MgAcReO6 (P312)

The starting structure is a calculated one from the Alexandria database (agm005082427).

How was it computed?
r2SCAN: meta-GGA DFT (VASP), gave the structure
HSE06: hybrid DFT (VASP), at the r2SCAN geometry
PBEsol: plane-wave DFT (VASP), relaxed for itself

Computing times, on virtual CPUs of a shared Intel Xeon server
Method | k-points | One run
r2SCAN (VASP) | 5×5×5 | 1.9 min on 1 CPU
PBEsol (VASP) | 5×5×5 | 62 s on 1 CPU
TASK (VASP) | 5×5×5 | 2 min on 1 CPU
HSE06 (VASP) | 3×3×3 | 6.5 min on 6 CPUs
HSEsol (VASP) | 3×3×3 | 7.7 min on 6 CPUs
One run is the wall time to compute the 9-atom cell from scratch, at fixed geometry with those k-points, plus any analysis of its bands, orbitals and charges, which differs between methods. Semilocal runs correct the energies, forces and stresses of HSE06 (VASP) and HSEsol (VASP) for a coarse k-mesh, and a single run's time leaves them out.

Spin-orbit coupling is left out of the properties listed below, though the crystal holds Ac and Re. The HSE06 k-mesh is coarse, which can put its gap about 0.05 eV off.

Where are the atoms?
The crystal is trigonal (P312). Its primitive cell in POSCAR format:
MgAcReO6
1.0
5.2377 0 0
-2.6189 4.536 0
0 0 5.2761
O Mg Re Ac
6 1 1 1
Direct
0.3566 0.0572 0.7945
0.9428 0.2994 0.7945
0.7006 0.6434 0.7945
0.9428 0.6434 0.2055
0.7006 0.0572 0.2055
0.3566 0.2994 0.2055
0 0 0
0.6667 0.3333 0
0.3333 0.6667 0.5

Ac has 6 O at 2.52 Å; Mg has 6 O at 2.05 Å; Re has 6 O at 1.89 Å.

What does the calculation predict?
Band gap (eV): r2SCAN gives 2.25, HSE06 gives 3.16, PBEsol gives 1.91
Formation energy (eV/atom): r2SCAN gives −2.631, PBEsol gives −2.471
Volume per atom (Å³): r2SCAN gives 13.93, PBEsol gives 13.82
Mean static permittivity: PBEsol gives 24.4
Bulk modulus (GPa): PBEsol gives 115
Harmonic-mean electron mass (m_e): r2SCAN gives 1.172, HSE06 gives 1.124, PBEsol gives 1.074

In r2SCAN the gap is nearly direct; the valence edge is mainly O p; the conduction edge is mainly Re d.

What is known of its stability?
At 0 K, PBEsol finds no imaginary vibration at the zone centre, though the machine-learned potential SevenNet-0 finds a vibration that is very soft or unstable.